Relaxed structures: BeMgSn2As4

In BeMgSn2As4, every As atom was replaced by P or Sb. Each began in the structure of BeMgSn2As4, and the atoms and the lattice relaxed within its symmetry.

BeMgSn2As4 (I-42m), relaxed in SCAN (VASP):
{"group": "I-42m", "cell": {"a": 5.897, "c": 11.351}, "sites": [["As", "8i", 0.2276, 0.2276, 0.8911], ["Be", "2a", 0, 0, 0], ["Mg", "2b", 0, 0, 0.5], ["Sn", "4d", 0, 0.5, 0.25]]}

BeMgSn2As4 (I-42m), relaxed in PBE0 (VASP):
{"group": "I-42m", "cell": {"a": 5.875, "c": 11.374}, "sites": [["As", "8i", 0.2272, 0.2272, 0.8896], ["Be", "2a", 0, 0, 0], ["Mg", "2b", 0, 0, 0.5], ["Sn", "4d", 0, 0.5, 0.25]]}

BeMgSn2P4 (I-42m), relaxed in PBEsol (VASP):
{"group": "I-42m", "cell": {"a": 5.669, "c": 10.924}, "sites": [["Be", "2a", 0, 0, 0], ["Mg", "2b", 0, 0, 0.5], ["P", "8i", 0.225, 0.225, 0.8897], ["Sn", "4d", 0, 0.5, 0.25]]}

BeMgSn2P4 (I-42m), relaxed in rVV10 (our DFT code):
{"group": "I-42m", "cell": {"a": 5.742, "c": 11.079}, "sites": [["Be", "2a", 0, 0, 0], ["Mg", "2b", 0, 0, 0.5], ["P", "8i", 0.2259, 0.2259, 0.8908], ["Sn", "4d", 0, 0.5, 0.25]]}

BeMgSn2P4 (I-42m), relaxed in SCAN (VASP):
{"group": "I-42m", "cell": {"a": 5.674, "c": 11.019}, "sites": [["Be", "2a", 0, 0, 0], ["Mg", "2b", 0, 0, 0.5], ["P", "8i", 0.2263, 0.2263, 0.8888], ["Sn", "4d", 0, 0.5, 0.25]]}

BeMgSn2P4 (I-42m), relaxed in PBE0 (VASP):
{"group": "I-42m", "cell": {"a": 5.657, "c": 11.0}, "sites": [["Be", "2a", 0, 0, 0], ["Mg", "2b", 0, 0, 0.5], ["P", "8i", 0.226, 0.226, 0.8879], ["Sn", "4d", 0, 0.5, 0.25]]}

BeMgSn2P4 (I-42m), relaxed in HSE06 (our DFT code):
{"group": "I-42m", "cell": {"a": 5.667, "c": 11.008}, "sites": [["Be", "2a", 0, 0, 0], ["Mg", "2b", 0, 0, 0.5], ["P", "8i", 0.2258, 0.2258, 0.8881], ["Sn", "4d", 0, 0.5, 0.25]]}

BeMgSn2Sb4 (I-42m), relaxed in PBEsol (VASP):
{"group": "I-42m", "cell": {"a": 6.36, "c": 12.176}, "sites": [["Be", "2a", 0, 0, 0], ["Mg", "2b", 0, 0, 0.5], ["Sb", "8i", 0.2271, 0.2271, 0.8915], ["Sn", "4d", 0, 0.5, 0.25]]}

BeMgSn2Sb4 (I-42m), relaxed in rVV10 (our DFT code):
{"group": "I-42m", "cell": {"a": 6.463, "c": 12.381}, "sites": [["Be", "2a", 0, 0, 0], ["Mg", "2b", 0, 0, 0.5], ["Sb", "8i", 0.2278, 0.2278, 0.8925], ["Sn", "4d", 0, 0.5, 0.25]]}

BeMgSn2Sb4 (I-42m), relaxed in SCAN (VASP):
{"group": "I-42m", "cell": {"a": 6.374, "c": 12.241}, "sites": [["Be", "2a", 0, 0, 0], ["Mg", "2b", 0, 0, 0.5], ["Sb", "8i", 0.228, 0.228, 0.8912], ["Sn", "4d", 0, 0.5, 0.25]]}

BeMgSn2Sb4 (I-42m), relaxed in PBE0 (VASP):
{"group": "I-42m", "cell": {"a": 6.345, "c": 12.28}, "sites": [["Be", "2a", 0, 0, 0], ["Mg", "2b", 0, 0, 0.5], ["Sb", "8i", 0.2279, 0.2279, 0.8898], ["Sn", "4d", 0, 0.5, 0.25]]}

BeMgSn2Sb4 (I-42m), relaxed in HSE06 (our DFT code):
{"group": "I-42m", "cell": {"a": 6.354, "c": 12.283}, "sites": [["Be", "2a", 0, 0, 0], ["Mg", "2b", 0, 0, 0.5], ["Sb", "8i", 0.2278, 0.2278, 0.8899], ["Sn", "4d", 0, 0.5, 0.25]]}

BeMgSn2P4 (I-42m), held on the lattice of BeMgSn2As4, relaxed in r2SCAN (our DFT code):
{"group": "I-42m", "cell": {"a": 5.895, "c": 11.387}, "sites": [["Be", "2a", 0, 0, 0], ["Mg", "2b", 0, 0, 0.5], ["P", "8i", 0.2272, 0.2272, 0.8867], ["Sn", "4d", 0, 0.5, 0.25]]}

BeMgSn2P4 (I-42m), held on the lattice of BeMgSn2As4, relaxed in PBEsol (VASP):
{"group": "I-42m", "cell": {"a": 5.898, "c": 11.28}, "sites": [["Be", "2a", 0, 0, 0], ["Mg", "2b", 0, 0, 0.5], ["P", "8i", 0.2259, 0.2259, 0.888], ["Sn", "4d", 0, 0.5, 0.25]]}

BeMgSn2P4 (I-42m), held on the lattice of BeMgSn2As4, relaxed in rVV10 (our DFT code):
{"group": "I-42m", "cell": {"a": 5.995, "c": 11.472}, "sites": [["Be", "2a", 0, 0, 0], ["Mg", "2b", 0, 0, 0.5], ["P", "8i", 0.2267, 0.2267, 0.8894], ["Sn", "4d", 0, 0.5, 0.25]]}

BeMgSn2P4 (I-42m), held on the lattice of BeMgSn2As4, relaxed in SCAN (VASP):
{"group": "I-42m", "cell": {"a": 5.897, "c": 11.35}, "sites": [["Be", "2a", 0, 0, 0], ["Mg", "2b", 0, 0, 0.5], ["P", "8i", 0.2271, 0.2271, 0.8874], ["Sn", "4d", 0, 0.5, 0.25]]}

BeMgSn2P4 (I-42m), held on the lattice of BeMgSn2As4, relaxed in PBE0 (VASP):
{"group": "I-42m", "cell": {"a": 5.875, "c": 11.374}, "sites": [["Be", "2a", 0, 0, 0], ["Mg", "2b", 0, 0, 0.5], ["P", "8i", 0.2271, 0.2271, 0.8859], ["Sn", "4d", 0, 0.5, 0.25]]}

BeMgSn2P4 (I-42m), held on the lattice of BeMgSn2As4, relaxed in HSE06 (our DFT code):
{"group": "I-42m", "cell": {"a": 5.888, "c": 11.382}, "sites": [["Be", "2a", 0, 0, 0], ["Mg", "2b", 0, 0, 0.5], ["P", "8i", 0.2269, 0.2269, 0.8861], ["Sn", "4d", 0, 0.5, 0.25]]}
